Relaxed structures: Ca2Ni4AgSb3

In Ca2Ni4AgSb3, every Sb atom was replaced by P, As, Sn or Bi. Each began in the structure of Ca2Ni4AgSb3, and the atoms and the lattice relaxed within its symmetry.

Ca2Ni4AgSb3 (P-4m2), relaxed in vdW-DF3-opt1 (Quantum ESPRESSO):
{"group": "P-4m2", "cell": {"a": 4.31, "c": 10.121}, "sites": [["Ag", "1c", 0.5, 0.5, 0.5], ["Ca", "2g", 0, 0.5, 0.2476], ["Ni", "1a", 0, 0, 0], ["Ni", "1b", 0.5, 0.5, 0], ["Ni", "2g", 0, 0.5, 0.6302], ["Sb", "1d", 0, 0, 0.5], ["Sb", "2g", 0, 0.5, 0.87]]}

Ca2Ni4AgSb3 (P-4m2), relaxed in r2SCAN+rVV10 (our DFT code):
{"group": "P-4m2", "cell": {"a": 4.311, "c": 10.123}, "sites": [["Ag", "1c", 0.5, 0.5, 0.5], ["Ca", "2g", 0, 0.5, 0.2477], ["Ni", "1a", 0, 0, 0], ["Ni", "1b", 0.5, 0.5, 0], ["Ni", "2g", 0, 0.5, 0.6292], ["Sb", "1d", 0, 0, 0.5], ["Sb", "2g", 0, 0.5, 0.8694]]}

Ca2Ni4AgSb3 (P-4m2), relaxed in HISS (our DFT code):
{"group": "P-4m2", "cell": {"a": 4.41, "c": 9.726}, "sites": [["Ag", "1c", 0.5, 0.5, 0.5], ["Ca", "2g", 0, 0.5, 0.2437], ["Ni", "1a", 0, 0, 0], ["Ni", "1b", 0.5, 0.5, 0], ["Ni", "2g", 0, 0.5, 0.6261], ["Sb", "1d", 0, 0, 0.5], ["Sb", "2g", 0, 0.5, 0.8761]]}

Ca2Ni4AgSb3 (P-4m2), relaxed in HSE06 (our DFT code):
{"group": "P-4m2", "cell": {"a": 4.413, "c": 9.806}, "sites": [["Ag", "1c", 0.5, 0.5, 0.5], ["Ca", "2g", 0, 0.5, 0.2442], ["Ni", "1a", 0, 0, 0], ["Ni", "1b", 0.5, 0.5, 0], ["Ni", "2g", 0, 0.5, 0.6259], ["Sb", "1d", 0, 0, 0.5], ["Sb", "2g", 0, 0.5, 0.8748]]}

Ca2Ni4AgSb3 (P-4m2), relaxed in LDA (SIESTA):
{"group": "P-4m2", "cell": {"a": 4.247, "c": 10.059}, "sites": [["Ag", "1c", 0.5, 0.5, 0.5], ["Ca", "2g", 0, 0.5, 0.249], ["Ni", "1a", 0, 0, 0], ["Ni", "1b", 0.5, 0.5, 0], ["Ni", "2g", 0, 0.5, 0.6294], ["Sb", "1d", 0, 0, 0.5], ["Sb", "2g", 0, 0.5, 0.8686]]}

Ca2Ni4AgP3 (P-4m2), relaxed in PBEsol (our DFT code):
{"group": "P-4m2", "cell": {"a": 3.95, "c": 9.429}, "sites": [["Ag", "1c", 0.5, 0.5, 0.5], ["Ca", "2g", 0, 0.5, 0.2447], ["Ni", "1a", 0, 0, 0], ["Ni", "1b", 0.5, 0.5, 0], ["Ni", "2g", 0, 0.5, 0.6473], ["P", "1d", 0, 0, 0.5], ["P", "2g", 0, 0.5, 0.8761]]}

Ca2Ni4AgP3 (P-4m2), relaxed in r2SCAN+rVV10 (our DFT code):
{"group": "P-4m2", "cell": {"a": 3.972, "c": 9.422}, "sites": [["Ag", "1c", 0.5, 0.5, 0.5], ["Ca", "2g", 0, 0.5, 0.2448], ["Ni", "1a", 0, 0, 0], ["Ni", "1b", 0.5, 0.5, 0], ["Ni", "2g", 0, 0.5, 0.6463], ["P", "1d", 0, 0, 0.5], ["P", "2g", 0, 0.5, 0.8756]]}

Ca2Ni4AgP3 (P-4m2), relaxed in HSE06 (our DFT code):
{"group": "P-4m2", "cell": {"a": 4.033, "c": 9.274}, "sites": [["Ag", "1c", 0.5, 0.5, 0.5], ["Ca", "2g", 0, 0.5, 0.2458], ["Ni", "1a", 0, 0, 0], ["Ni", "1b", 0.5, 0.5, 0], ["Ni", "2g", 0, 0.5, 0.6529], ["P", "1d", 0, 0, 0.5], ["P", "2g", 0, 0.5, 0.8844]]}

Ca2Ni4AgAs3 (P-4m2), relaxed in PBEsol (our DFT code):
{"group": "P-4m2", "cell": {"a": 4.078, "c": 9.667}, "sites": [["Ag", "1c", 0.5, 0.5, 0.5], ["As", "1d", 0, 0, 0.5], ["As", "2g", 0, 0.5, 0.8729], ["Ca", "2g", 0, 0.5, 0.2457], ["Ni", "1a", 0, 0, 0], ["Ni", "1b", 0.5, 0.5, 0], ["Ni", "2g", 0, 0.5, 0.639]]}

Ca2Ni4AgAs3 (P-4m2), relaxed in r2SCAN+rVV10 (our DFT code):
{"group": "P-4m2", "cell": {"a": 4.096, "c": 9.662}, "sites": [["Ag", "1c", 0.5, 0.5, 0.5], ["As", "1d", 0, 0, 0.5], ["As", "2g", 0, 0.5, 0.8723], ["Ca", "2g", 0, 0.5, 0.2458], ["Ni", "1a", 0, 0, 0], ["Ni", "1b", 0.5, 0.5, 0], ["Ni", "2g", 0, 0.5, 0.6379]]}

Ca2Ni4AgAs3 (P-4m2), relaxed in HSE06 (our DFT code):
{"group": "P-4m2", "cell": {"a": 4.156, "c": 9.53}, "sites": [["Ag", "1c", 0.5, 0.5, 0.5], ["As", "1d", 0, 0, 0.5], ["As", "2g", 0, 0.5, 0.8788], ["Ca", "2g", 0, 0.5, 0.2457], ["Ni", "1a", 0, 0, 0], ["Ni", "1b", 0.5, 0.5, 0], ["Ni", "2g", 0, 0.5, 0.6408]]}

Ca2Ni4AgSn3 (P-4m2), unstable to distortion according to a learned potential, relaxed in PBEsol (our DFT code):
{"group": "P-4m2", "cell": {"a": 4.316, "c": 10.152}, "sites": [["Ag", "1c", 0.5, 0.5, 0.5], ["Ca", "2g", 0, 0.5, 0.2475], ["Ni", "1a", 0, 0, 0], ["Ni", "1b", 0.5, 0.5, 0], ["Ni", "2g", 0, 0.5, 0.6329], ["Sn", "1d", 0, 0, 0.5], ["Sn", "2g", 0, 0.5, 0.8751]]}

Ca2Ni4AgSn3 (P-4m2), unstable to distortion according to a learned potential, relaxed in r2SCAN+rVV10 (our DFT code):
{"group": "P-4m2", "cell": {"a": 4.341, "c": 10.109}, "sites": [["Ag", "1c", 0.5, 0.5, 0.5], ["Ca", "2g", 0, 0.5, 0.2472], ["Ni", "1a", 0, 0, 0], ["Ni", "1b", 0.5, 0.5, 0], ["Ni", "2g", 0, 0.5, 0.6317], ["Sn", "1d", 0, 0, 0.5], ["Sn", "2g", 0, 0.5, 0.8755]]}

Ca2Ni4AgSn3 (P-4m2), unstable to distortion according to a learned potential, relaxed in HSE06 (our DFT code):
{"group": "P-4m2", "cell": {"a": 4.469, "c": 9.735}, "sites": [["Ag", "1c", 0.5, 0.5, 0.5], ["Ca", "2g", 0, 0.5, 0.2455], ["Ni", "1a", 0, 0, 0], ["Ni", "1b", 0.5, 0.5, 0], ["Ni", "2g", 0, 0.5, 0.6297], ["Sn", "1d", 0, 0, 0.5], ["Sn", "2g", 0, 0.5, 0.8821]]}

Ca2Ni4AgBi3 (P-4m2), unstable to distortion according to a learned potential, relaxed in PBEsol (our DFT code):
{"group": "P-4m2", "cell": {"a": 4.432, "c": 10.226}, "sites": [["Ag", "1c", 0.5, 0.5, 0.5], ["Bi", "1d", 0, 0, 0.5], ["Bi", "2g", 0, 0.5, 0.8692], ["Ca", "2g", 0, 0.5, 0.2475], ["Ni", "1a", 0, 0, 0], ["Ni", "1b", 0.5, 0.5, 0], ["Ni", "2g", 0, 0.5, 0.6248]]}

Ca2Ni4AgBi3 (P-4m2), unstable to distortion according to a learned potential, relaxed in vdW-DF3-opt1 (Quantum ESPRESSO):
{"group": "P-4m2", "cell": {"a": 4.452, "c": 10.209}, "sites": [["Ag", "1c", 0.5, 0.5, 0.5], ["Bi", "1d", 0, 0, 0.5], ["Bi", "2g", 0, 0.5, 0.8695], ["Ca", "2g", 0, 0.5, 0.2469], ["Ni", "1a", 0, 0, 0], ["Ni", "1b", 0.5, 0.5, 0], ["Ni", "2g", 0, 0.5, 0.6245]]}

Ca2Ni4AgBi3 (P-4m2), unstable to distortion according to a learned potential, relaxed in r2SCAN+rVV10 (our DFT code):
{"group": "P-4m2", "cell": {"a": 4.444, "c": 10.238}, "sites": [["Ag", "1c", 0.5, 0.5, 0.5], ["Bi", "1d", 0, 0, 0.5], ["Bi", "2g", 0, 0.5, 0.8687], ["Ca", "2g", 0, 0.5, 0.2473], ["Ni", "1a", 0, 0, 0], ["Ni", "1b", 0.5, 0.5, 0], ["Ni", "2g", 0, 0.5, 0.624]]}

Ca2Ni4AgBi3 (P-4m2), unstable to distortion according to a learned potential, relaxed in HISS (our DFT code):
{"group": "P-4m2", "cell": {"a": 4.542, "c": 9.867}, "sites": [["Ag", "1c", 0.5, 0.5, 0.5], ["Bi", "1d", 0, 0, 0.5], ["Bi", "2g", 0, 0.5, 0.8743], ["Ca", "2g", 0, 0.5, 0.2425], ["Ni", "1a", 0, 0, 0], ["Ni", "1b", 0.5, 0.5, 0], ["Ni", "2g", 0, 0.5, 0.6199]]}

Ca2Ni4AgBi3 (P-4m2), unstable to distortion according to a learned potential, relaxed in HSE06 (our DFT code):
{"group": "P-4m2", "cell": {"a": 4.532, "c": 10.002}, "sites": [["Ag", "1c", 0.5, 0.5, 0.5], ["Bi", "1d", 0, 0, 0.5], ["Bi", "2g", 0, 0.5, 0.8729], ["Ca", "2g", 0, 0.5, 0.2439], ["Ni", "1a", 0, 0, 0], ["Ni", "1b", 0.5, 0.5, 0], ["Ni", "2g", 0, 0.5, 0.6213]]}

Ca2Ni4AgBi3 (P-4m2), unstable to distortion according to a learned potential, relaxed in LDA (SIESTA):
{"group": "P-4m2", "cell": {"a": 4.379, "c": 10.168}, "sites": [["Ag", "1c", 0.5, 0.5, 0.5], ["Bi", "1d", 0, 0, 0.5], ["Bi", "2g", 0, 0.5, 0.8676], ["Ca", "2g", 0, 0.5, 0.2488], ["Ni", "1a", 0, 0, 0], ["Ni", "1b", 0.5, 0.5, 0], ["Ni", "2g", 0, 0.5, 0.6244]]}

Ca2Ni4AgBi3 (P-4m2), held on the lattice of Ca2Ni4AgSb3, relaxed in r2SCAN (our DFT code):
{"group": "P-4m2", "cell": {"a": 4.335, "c": 10.144}, "sites": [["Ag", "1c", 0.5, 0.5, 0.5], ["Bi", "1d", 0, 0, 0.5], ["Bi", "2g", 0, 0.5, 0.8675], ["Ca", "2g", 0, 0.5, 0.2482], ["Ni", "1a", 0, 0, 0], ["Ni", "1b", 0.5, 0.5, 0], ["Ni", "2g", 0, 0.5, 0.6262]]}

Ca2Ni4AgBi3 (P-4m2), held on the lattice of Ca2Ni4AgSb3, relaxed in PBEsol (our DFT code):
{"group": "P-4m2", "cell": {"a": 4.291, "c": 10.121}, "sites": [["Ag", "1c", 0.5, 0.5, 0.5], ["Bi", "1d", 0, 0, 0.5], ["Bi", "2g", 0, 0.5, 0.8675], ["Ca", "2g", 0, 0.5, 0.2488], ["Ni", "1a", 0, 0, 0], ["Ni", "1b", 0.5, 0.5, 0], ["Ni", "2g", 0, 0.5, 0.6275]]}

Ca2Ni4AgBi3 (P-4m2), held on the lattice of Ca2Ni4AgSb3, relaxed in r2SCAN+rVV10 (our DFT code):
{"group": "P-4m2", "cell": {"a": 4.311, "c": 10.123}, "sites": [["Ag", "1c", 0.5, 0.5, 0.5], ["Bi", "1d", 0, 0, 0.5], ["Bi", "2g", 0, 0.5, 0.8672], ["Ca", "2g", 0, 0.5, 0.2486], ["Ni", "1a", 0, 0, 0], ["Ni", "1b", 0.5, 0.5, 0], ["Ni", "2g", 0, 0.5, 0.6266]]}

Ca2Ni4AgBi3 (P-4m2), held on the lattice of Ca2Ni4AgSb3, relaxed in HSE06 (our DFT code):
{"group": "P-4m2", "cell": {"a": 4.413, "c": 9.805}, "sites": [["Ag", "1c", 0.5, 0.5, 0.5], ["Bi", "1d", 0, 0, 0.5], ["Bi", "2g", 0, 0.5, 0.8715], ["Ca", "2g", 0, 0.5, 0.2446], ["Ni", "1a", 0, 0, 0], ["Ni", "1b", 0.5, 0.5, 0], ["Ni", "2g", 0, 0.5, 0.6222]]}
